Relaxed structures: Nb7Rh6

Films of Nb7Rh6 with (10-11) faces were cut to different thicknesses. Each has the bulk's composition, and bare surfaces. The in-plane lattice was held at the bulk's, and all atoms relaxed.

The (10-11) surface of Nb7Rh6 (R-3m), 4.4 Å film, relaxed in r2SCAN:
13
Lattice="9.3413 -0.0078 0 -1.4617 5.025 0 0 0 17.0084" pbc="T T F"
Rh 1.962 3.296 6.722
Nb 3.502 1.019 6.966
Nb 0.856 0.249 7.238
Rh 7.619 0.821 7.994
Rh 6.87 3.394 7.994
Nb 4.111 3.921 7.997
Nb -0.002 2.724 8.504
Nb 5.225 1.52 9.011
Rh 2.467 2.047 9.014
Rh 1.718 4.62 9.014
Nb 0.601 0.175 9.771
Nb 5.835 4.423 10.042
Rh 7.374 2.145 10.286

The (10-11) surface of Nb7Rh6 (R-3m), 4.4 Å film, relaxed in PBEsol:
13
Lattice="9.2985 0.0001 0 -1.4508 4.9875 0 0 0 17.0084" pbc="T T F"
Rh 1.943 3.27 6.764
Nb 3.507 1.02 6.979
Nb 0.886 0.258 7.244
Rh 7.594 0.823 7.97
Rh 6.851 3.379 7.97
Nb 4.1 3.898 8.015
Nb 0 2.705 8.504
Nb 5.198 1.512 8.993
Rh 2.448 2.031 9.038
Rh 1.704 4.586 9.038
Nb 0.565 0.164 9.765
Nb 5.791 4.389 10.029
Rh 7.356 2.14 10.245

The (10-11) surface of Nb7Rh6 (R-3m), 8.9 Å film, relaxed in r2SCAN:
26
Lattice="9.3413 -0.0078 0 -1.4617 5.025 0 0 0 21.4431" pbc="T T F"
Rh 2.076 3.329 6.655
Nb 3.538 1.029 6.879
Nb 0.934 0.272 7.217
Nb 4.217 3.952 7.95
Rh 7.54 0.795 8.075
Rh 6.79 3.373 8.075
Nb -0.014 2.721 8.258
Rh 2.433 2.064 8.972
Rh 1.698 4.588 8.972
Nb 5.174 1.505 9.305
Nb 0.621 0.181 9.973
Rh 7.679 2.234 10.26
Nb 5.873 4.433 10.471
Nb 3.462 3.732 10.973
Rh 3.117 0.907 11.183
Nb 0.834 2.968 11.47
Nb 5.622 1.636 12.138
Rh 8.364 1.077 12.472
Rh 7.636 3.577 12.472
Nb 1.469 0.427 13.185
Rh 3.256 2.345 13.368
Rh 2.544 4.792 13.368
Nb 5.118 4.214 13.494
Nb 0.521 2.877 14.226
Nb 7.258 2.111 14.565
Rh 7.258 4.836 14.788

The (10-11) surface of Nb7Rh6 (R-3m), 8.9 Å film, relaxed in PBEsol:
26
Lattice="9.2985 0.0001 0 -1.4508 4.9875 0 0 0 21.4431" pbc="T T F"
Rh 2.042 3.299 6.687
Nb 3.559 1.035 6.912
Nb 0.946 0.275 7.249
Nb 4.197 3.926 7.969
Rh 7.501 0.795 8.085
Rh 6.757 3.352 8.085
Nb -0.018 2.7 8.252
Rh 2.416 2.052 8.989
Rh 1.689 4.551 8.989
Nb 5.141 1.496 9.327
Nb 0.609 0.177 9.996
Rh 7.65 2.225 10.257
Nb 5.849 4.406 10.466
Nb 3.45 3.708 10.977
Rh 3.1 0.902 11.186
Nb 0.842 2.95 11.447
Nb 5.608 1.631 12.116
Rh 8.333 1.075 12.454
Rh 7.61 3.563 12.454
Nb 1.468 0.427 13.191
Rh 3.249 2.332 13.358
Rh 2.542 4.762 13.358
Nb 5.102 4.189 13.475
Nb 0.505 2.852 14.195
Nb 7.19 2.092 14.531
Rh 7.256 4.816 14.756

The (10-11) surface of Nb7Rh6 (R-3m), 13.3 Å film, relaxed in r2SCAN:
39
Lattice="9.3413 -0.0078 0 -1.4617 5.025 0 0 0 25.8779" pbc="T T F"
Rh 2.123 3.343 6.602
Nb 3.588 1.044 6.867
Nb 0.936 0.272 7.202
Nb 4.234 3.957 7.961
Rh 7.541 0.796 8.081
Rh 6.792 3.373 8.081
Nb 0.01 2.728 8.204
Rh 2.45 2.073 8.924
Rh 1.718 4.589 8.924
Nb 5.203 1.513 9.31
Nb 0.595 0.173 9.925
Rh 7.707 2.242 10.255
Nb 5.876 4.434 10.528
Nb 3.472 3.735 11.008
Rh 3.173 0.923 11.111
Nb 0.804 2.959 11.335
Nb 5.663 1.647 12.178
Rh 8.35 1.087 12.494
Rh 7.63 3.562 12.494
Nb 1.457 0.424 12.939
Rh 3.164 2.303 13.384
Rh 2.444 4.778 13.384
Nb 5.131 4.218 13.7
Nb 0.649 2.914 14.542
Rh 7.621 4.942 14.767
Nb 7.322 2.13 14.87
Nb 4.918 1.431 15.35
Rh 3.087 3.623 15.622
Nb 2.319 0.675 15.953
Nb 5.591 4.352 16.567
Rh -0.265 1.284 16.954
Rh -0.997 3.799 16.954
Nb 1.443 3.145 17.673
Rh 4.714 0.044 17.797
Rh 4.002 2.492 17.797
Nb 6.56 1.908 17.917
Nb 1.978 0.575 18.676
Nb 7.206 4.821 19.011
Rh -0.671 2.53 19.276

The (10-11) surface of Nb7Rh6 (R-3m), 13.3 Å film, relaxed in PBEsol:
39
Lattice="9.2985 0.0001 0 -1.4508 4.9875 0 0 0 25.8779" pbc="T T F"
Rh 2.088 3.312 6.652
Nb 3.606 1.049 6.909
Nb 0.951 0.277 7.25
Nb 4.217 3.931 7.993
Rh 7.513 0.798 8.108
Rh 6.768 3.357 8.108
Nb 0.008 2.707 8.227
Rh 2.437 2.061 8.956
Rh 1.711 4.555 8.956
Nb 5.176 1.506 9.334
Nb 0.588 0.171 9.967
Rh 7.673 2.232 10.271
Nb 5.85 4.406 10.537
Nb 3.457 3.71 11.021
Rh 3.165 0.921 11.124
Nb 0.812 2.941 11.351
Nb 5.637 1.64 12.181
Rh 8.307 1.084 12.496
Rh 7.592 3.541 12.496
Nb 1.451 0.422 12.939
Rh 3.158 2.291 13.382
Rh 2.443 4.748 13.382
Nb 5.112 4.192 13.697
Nb 0.639 2.891 14.527
Rh 7.584 4.911 14.753
Nb 7.292 2.121 14.857
Nb 4.9 1.425 15.341
Rh 3.077 3.6 15.606
Nb 2.314 0.673 15.91
Nb 5.573 4.326 16.544
Rh -0.26 1.277 16.922
Rh -0.986 3.77 16.922
Nb 1.443 3.124 17.651
Rh 4.688 0.047 17.77
Rh 3.981 2.475 17.77
Nb 6.533 1.9 17.885
Nb 1.951 0.567 18.628
Nb 7.144 4.783 18.969
Rh -0.637 2.519 19.226
